Crystal record: PbCd2SeTe2 (P3m1)

The starting structure is that of CdTe (F-43m), with 1/3 of the Te replaced by Se and 1/3 of the Cd replaced by Pb in one ordered arrangement.

Our DFT code relaxed the cell in HSE06, with our DFT code's soft PAW datasets, plane waves to 420 eV, Gaussian smearing of 0.02 eV. A copy was also relaxed with r2SCAN (our DFT code).

Computing times, on virtual CPUs of a shared AMD EPYC server
Method | k-points | One run
HSE06 (our DFT code) | 6×6×1 | 3.5 min on 4 CPUs
r2SCAN (our DFT code) | 6×6×1 | 95 s on 1 CPU
SCAN+rVV10 (VASP) | 6×6×1 | not given
r2SCAN+SOC (our DFT code) | 6×6×1 | 2.6 min on 4 CPUs
LC-ωPBE (VASP) | 4×4×1 | not given
One run is the wall time to compute the 12-atom cell from scratch, at fixed geometry with those k-points, plus any analysis of its bands, orbitals and charges, which differs between methods.

A machine-learned potential finds that this structure, once disturbed, distorts and gains at least 48 meV per atom. Spin-orbit coupling is left out of the properties listed below, though the crystal holds Pb and Te. A review of the runs doubts the band gap from LDA (Quantum ESPRESSO), as the result may owe much to the strain of another method's geometry.

data_PbCd2SeTe2
_symmetry_space_group_name_H-M 'P3m1'
_symmetry_Int_Tables_number 156
_cell_length_a 4.587
_cell_length_b 4.587
_cell_length_c 24.137
_cell_angle_alpha 90
_cell_angle_beta 90
_cell_angle_gamma 120
loop_
_atom_site_label
_atom_site_fract_x
_atom_site_fract_y
_atom_site_fract_z
Se1 0.3333 0.6667 0.2957
Se2 0 0 0.5942
Cd1 0 0 0.0257
Cd2 0.3333 0.6667 0.1838
Cd3 0.6667 0.3333 0.3239
Cd4 0 0 0.4822
Te1 0 0 0.1446
Te2 0.6667 0.3333 0.4435
Te3 0.3333 0.6667 0.7807
Te4 0.6667 0.3333 0.9845
Pb1 0.3333 0.6667 0.6448
Pb2 0.6667 0.3333 0.8464

Property | HSE06 | r2SCAN
Band gap (eV) | 1.10 | 0.75
Formation energy (eV/atom) | −0.520 | −0.516
Volume per atom (Å³) | 36.65 | 36.50

In HSE06 the gap is direct. LC-ωPBE typically makes a semiconductor's gap 4.5 eV too wide. The hybrid LC-ωPBE in the program VASP disagrees on the band gap, giving 5.05 eV. LDA in the program Quantum ESPRESSO disagrees on the band gap, giving 0.20 eV.

At 0 K, PBEsol in our DFT code finds a vibration that is very soft or unstable.